Trigonal Mg3IrO6 from first principles

The starting structure is a calculated one from the Alexandria database (agm006016373).

How was it computed?
VASP relaxed the cell in r2SCAN, with PBE PAW potentials (O, Mg, Ir), a 520 eV cutoff, Gaussian smearing of 0.1 eV. A copy was also relaxed with PBEsol (VASP) and the machine-learned potential MACE-MPA-0.

Computing times, on virtual CPUs of a shared Intel Xeon server
Method | k-points | One run
r2SCAN (VASP) | 6×6×6 | 4.5 min on 6 CPUs
PBEsol (VASP) | 6×6×6 | 4.8 min on 2 CPUs
OFR2 (VASP) | 6×6×6 | 6.4 min on 2 CPUs
revTPSS (VASP) | 6×6×6 | 3.1 min on 8 CPUs
MACE-MPA-0 | n/a | under 1 s on 1 CPU
One run is the wall time to compute the 20-atom cell from scratch, at fixed geometry with those k-points, plus any analysis of its bands, orbitals and charges, which differs between methods.

Optical values are for the mean permittivity over polarisations, from direct transitions, broadened by 0.1 eV or more, and lack excitons, local fields and phonons. They have a k-mesh of their own (8×8×8), which can leave them a few per cent off. Free electrons have Gaussian fillings of 0.2 eV here, and an assumed damping of 0.1 eV. In tests on known metals, the reflectance of orange or red light was typically 5 points off, but up to 30 in coloured ones such as copper and gold.

Where are the atoms?
The crystal is trigonal (R-3). Its primitive cell in extended XYZ format, in Å:
20
Lattice="-4.2886 2.476 3.3789 0 -4.9521 3.3789 4.2886 2.476 3.3789" pbc="T T T"
O -0.9 3.724 5.562
O 0.9 -3.724 4.574
O -2.775 -2.642 5.562
O 2.775 2.642 4.574
O 3.676 -1.082 5.562
O -3.676 1.082 4.574
O -0.95 -1.33 4.033
O 0.95 1.33 6.104
O 1.627 -0.157 4.033
O -1.627 0.157 6.104
O -0.677 1.488 4.033
O 0.677 -1.488 6.104
Mg 2.965 0.799 5.466
Mg -2.965 -0.799 4.67
Mg -2.175 2.168 5.466
Mg 2.175 -2.168 4.67
Mg -0.79 -2.967 5.466
Mg 0.79 2.967 4.67
Ir 0 0 0
Ir 0 0 5.068

What does the calculation predict?
Method | Formation energy (eV/atom) | Volume per atom (Å³) | Reflectance at 589 nm (%) | Refractive index at 589 nm
r2SCAN | −2.039 | 10.76 | 31.5 | 1.65
PBEsol | −1.928 | 10.79 | 31.0 | 1.58
MACE-MPA-0 | −2.001 | 11.23 | n/a | n/a

It has no band gap in r2SCAN, and the states at the Fermi level are mainly Ir d and O p. In GPAW, PBEsol gives a reflectance at 589 nm of 23.6% (while in VASP it gives 31.0%).

What is known of its stability?
At 0 K, MACE-MPA-0 finds no imaginary vibration at the zone centre.